Computed properties of Mg2Cd4BeSe7 (R3m)

This crystal was modelled from Mg2Cd4ZnSe7 (R3m; itself made from CdSe by substitution) by replacing Zn by Be.

How was it computed?
Structure relaxed by PBEsol in the program VASP. Also run on that structure: r2SCAN (VASP). Relaxed separately: the machine-learned potential PET-MAD-S 1.6.

Computing times, on virtual CPUs of a shared server
Method | k-points | One run
PBEsol (VASP) | 7×7×7 | 2.3 min on 4 CPUs
r2SCAN (VASP) | 7×7×7 | 30 min on 6 CPUs
PET-MAD-S 1.6 | n/a | under 1 s on 1 CPU
One run is the wall time to compute the 14-atom cell from scratch, at fixed geometry with those k-points, plus any analysis of its bands, orbitals and charges, which differs between methods.

Where are the atoms?
data_Mg2Cd4BeSe7
_symmetry_space_group_name_H-M 'R3m'
_symmetry_Int_Tables_number 160
_cell_length_a 4.177
_cell_length_b 4.177
_cell_length_c 72.245
_cell_angle_alpha 90
_cell_angle_beta 90
_cell_angle_gamma 120
loop_
_atom_site_label
_atom_site_fract_x
_atom_site_fract_y
_atom_site_fract_z
Mg1 0 0 0.0001
Mg2 0 0 0.5693
Be1 0 0 0.1438
Se1 0 0 0.3215
Se2 0 0 0.6047
Se3 0 0 0.8907
Se4 0 0 0.1742
Se5 0 0 0.4693
Se6 0 0 0.7523
Se7 0 0 0.0355
Cd1 0 0 0.2853
Cd2 0 0 0.8545
Cd3 0 0 0.4328
Cd4 0 0 0.7161

What is known of its stability?
At 0 K, PET-MAD-S 1.6 finds no imaginary vibration in a supercell of 56 atoms.

What does the calculation predict?
Property | Method and value
Band gap (eV) | PBEsol gives 0.96, r2SCAN gives 1.59
Formation energy (eV/atom) | PBEsol gives −0.727, PET-MAD-S 1.6 gives −0.941
Volume per atom (Å³) | PBEsol gives 25.99, PET-MAD-S 1.6 gives 26.41
Bulk modulus (GPa) | PET-MAD-S 1.6 gives 50
Harmonic-mean electron mass (m_e) | PBEsol gives 0.110
Harmonic-mean hole mass (m_e) | PBEsol gives 0.34

In PBEsol the gap is direct; the valence edge is mainly Se p; the conduction edge is mainly Se s and Cd s.